Trigonal ZrSi2CGe2 from first principles

ZrSi2CGe2 was built from SnSi2CGe2 (P3m1; itself made from SiGe by substitution) by replacing Sn by Hf, then replacing Hf by Zr.

Method
PBEsol: plane-wave DFT (VASP), gave the structure
PET-OMat-S: machine-learned potential, relaxed for itself

Computing times, on virtual CPUs of a shared server
Method | k-points | One run
PBEsol (VASP) | 13×13×3 | 2.5 min on 1 CPU
r2SCAN (VASP) | 13×13×3 | 8.1 min on 1 CPU
PET-OMat-S | n/a | under 1 s on 1 CPU
One run is the wall time to compute the 6-atom cell from scratch, at fixed geometry with those k-points, plus any analysis of its bands, orbitals and charges, which differs between methods.

A machine-learned potential finds that this structure, once disturbed, distorts and gains at least 183 meV per atom. The density of states is a broadened average over interpolated bands, and can be 20% or more from the value at the Fermi level itself. The formation energy's elemental references include diamond-cubic C.

Structure
The crystal is trigonal (P3m1). Its primitive cell in POSCAR format:
ZrSi2CGe2
1.0
3.1425 0 0
-1.5713 2.7215 0
0 0 11.4457
C Si Ge Zr
1 2 2 1
Direct
0.6667 0.3333 0.0905
0 0 0.0373
0.6667 0.3333 0.2561
0.3333 0.6667 0.4024
0 0 0.8273
0.3333 0.6667 0.6364

Stability
At 0 K, PET-OMat-S finds it unstable, with imaginary vibration at the zone centre (down to 27i cm⁻¹). In PBEsol it is unstable against its elements.

Properties
Property | PBEsol | PET-OMat-S
Formation energy (eV/atom) | 0.115 | 0.147
Volume per atom (Å³) | 16.31 | 16.80
Density of states at E_F (states/eV per atom) | 0.47 | n/a

It has no band gap in PBEsol, and the states at the Fermi level are mainly Zr d and Ge p.